Crystal record: In4P3Sb (Pmm2)

The starting structure is that of InP (F-43m), with 1/4 of the P replaced by Sb in one ordered arrangement.

HSE06: hybrid DFT (our DFT code), gave the structure
r2SCAN: meta-GGA DFT (our DFT code), relaxed for itself
HISS+SOC: hybrid DFT (our DFT code), relaxed for itself

Computing times, on virtual CPUs of a shared AMD EPYC server
Method | k-points | One run
HSE06 (our DFT code) | 6×3×5 | 94 s on 2 CPUs
r2SCAN (our DFT code) | 6×3×5 | 60 s on 1 CPU
rSCAN (GPAW) | 6×3×5 | not given
MGGAC (VASP) | 6×3×5 | not given
HISS+SOC (our DFT code) | 4×2×3 | 4.2 min on 2 CPUs
One run is the wall time to compute the 8-atom cell from scratch, at fixed geometry with those k-points, plus any analysis of its bands, orbitals and charges, which differs between methods. Semilocal runs correct the energies, forces and stresses of HISS+SOC (our DFT code) for a coarse k-mesh, and a single run's time leaves them out.

The formation energy's elemental references include orthorhombic P. HISS is a doubly range-separated hybrid on PBE, with exact exchange only at middle range.

The crystal is orthorhombic (Pmm2). Its primitive cell in POSCAR format:
In4P3Sb
1.0
4.2829 0 0
0 8.5822 0
0 0 6.0463
P In Sb
3 4 1
Direct
0.5 0.761 0.2505
0 0 0.75
0.5 0.239 0.2505
0 0.7676 0.0122
0.5 0 0.5115
0 0.2324 0.0122
0.5 0.5 0.4622
0 0.5 0.7509

Property | Method and value
Band gap (eV) | HSE06 gives 0.57, r2SCAN gives 0.28, HISS+SOC gives 0.94
Formation energy (eV/atom) | HSE06 gives −0.274, r2SCAN gives −0.309
Volume per atom (Å³) | HSE06 gives 27.78, r2SCAN gives 27.87, HISS+SOC gives 27.21
Harmonic-mean electron mass (m_e) | HISS+SOC gives 0.085

All-electron PBEsol in the program FLEUR disagrees on the band gap, giving 0.00 eV. Local-orbital LDA in the program CP2K disagrees on the band gap, giving 0.00 eV.

The measured band gap is 0.834 eV at 10 K (quoted by Talwar et al., 2023; on samples of about this composition whose sites are disordered), while HSE06 gives 0.57 eV.

At 0 K, HSE06 finds no imaginary vibration at the zone centre.